Relaxed structures: PbO

In a sheet of PbO, a fraction x of the O atoms was replaced by S. Every composition used one cell of 8 atoms with 4 of these sites, and the atoms and the in-plane lattice relaxed.

A sheet of Pb4SO3, unstable to distortion according to a learned potential, relaxed in PBEsol (GPAW):
8
Lattice="-4.2126 4.2126 0 -4.2126 -4.2126 0 0 0 15.5106" pbc="T T F"
Pb -6.319 -0.191 6.526
Pb -2.106 0.191 6.526
S -2.106 -2.106 7.755
O -4.213 0 7.755
O 0 0 7.755
O -2.106 2.106 7.755
Pb -4.403 -2.106 8.985
Pb -4.022 2.106 8.985

A sheet of Pb2SO, relaxed in PBEsol (GPAW):
8
Lattice="-4.4929 4.4929 0 -4.4929 -4.4929 0 0 0 15.6243" pbc="T T F"
Pb -6.739 0 6.54
Pb -2.246 0 6.54
S -2.246 -2.246 7.812
O -4.493 0 7.812
O 0 0 7.812
S -2.246 2.246 7.812
Pb -4.493 -2.246 9.084
Pb -4.493 2.246 9.084

A sheet of Pb4S3O, unstable to distortion according to a learned potential, relaxed in PBEsol (GPAW):
8
Lattice="-4.7486 4.7486 0 -4.7486 -4.7486 0 0 0 15.738" pbc="T T F"
Pb -7.357 0 6.65
Pb -2.14 0 6.65
S -2.374 -2.374 7.869
S -4.749 0 7.869
O 0 0 7.869
S -2.374 2.374 7.869
Pb -4.749 -2.608 9.088
Pb -4.749 2.608 9.088

A sheet of PbS, relaxed in PBEsol (GPAW):
8
Lattice="-4.9859 4.9859 0 -4.9859 -4.9859 0 0 0 15.8517" pbc="T T F"
Pb -7.479 0 6.715
Pb -2.493 0 6.715
S -2.493 -2.493 7.926
S -4.986 0 7.926
S 0 0 7.926
S -2.493 2.493 7.926
Pb -4.986 -2.493 9.137
Pb -4.986 2.493 9.137
